LiCdPO4 (I-4)

The starting structure is that of LiZnPS4 (I-4), with Zn replaced by Cd and S replaced by O.

How was it computed?
We optimised the atoms and lattice with plane-wave PBE in VASP, keeping the symmetry. We then ran G0W0@PBE (VASP) and r2SCAN (VASP) on the result. For comparison we relaxed it with the machine-learned potential MACE-MPA-0.

Computing times, on virtual CPUs of a shared server
Method | k-points | One run
PBE (VASP) | 7×7×7 | not given
r2SCAN (VASP) | 7×7×7 | not given
HSE06@PBE (GPAW) | 4×4×4 | 2.9 min on 2 CPUs
G0W0@PBE (VASP) | 3×3×3 | not given
MACE-MPA-0 | n/a | under 1 s on 1 CPU
One run is the wall time to compute the 7-atom cell from scratch, at fixed geometry with those k-points, plus any analysis of its bands, orbitals and charges, which differs between methods.

The G0W0@PBE k-mesh misses a band edge, which was reached by a step of 0.13 eV along the PBE bands. The formation energy's elemental references include orthorhombic P.

Where are the atoms?
data_LiCdPO4
_symmetry_space_group_name_H-M 'I-4'
_symmetry_Int_Tables_number 82
_cell_length_a 5.034
_cell_length_b 5.034
_cell_length_c 7.606
_cell_angle_alpha 90
_cell_angle_beta 90
_cell_angle_gamma 90
loop_
_atom_site_label
_atom_site_fract_x
_atom_site_fract_y
_atom_site_fract_z
Li1 0 0 0.5
O1 0.3392 0.1989 0.1344
P1 0.5 0 0.25
Cd1 0 0 0

Li has 4 O at 2.00 Å; Cd has 4 O at 2.23 Å; P has 4 O at 1.56 Å.

What is known of its stability?
At 0 K, PBE finds no imaginary vibration at the zone centre.

What does the calculation predict?
Property | Method and value
Band gap (eV) | PBE gives 3.15, G0W0@PBE gives 5.49, r2SCAN gives 3.66
Formation energy (eV/atom) | PBE gives −2.062, MACE-MPA-0 gives −2.205
Volume per atom (Å³) | PBE gives 13.77, MACE-MPA-0 gives 13.82
Mean static permittivity | PBE gives 6.4
Bulk modulus (GPa) | PBE gives 58, MACE-MPA-0 gives 55
Harmonic-mean electron mass (m_e) | PBE gives 0.567, r2SCAN gives 0.554

In PBE the gap is indirect; the valence edge is mainly O p; the conduction edge is mainly Cd s and O s.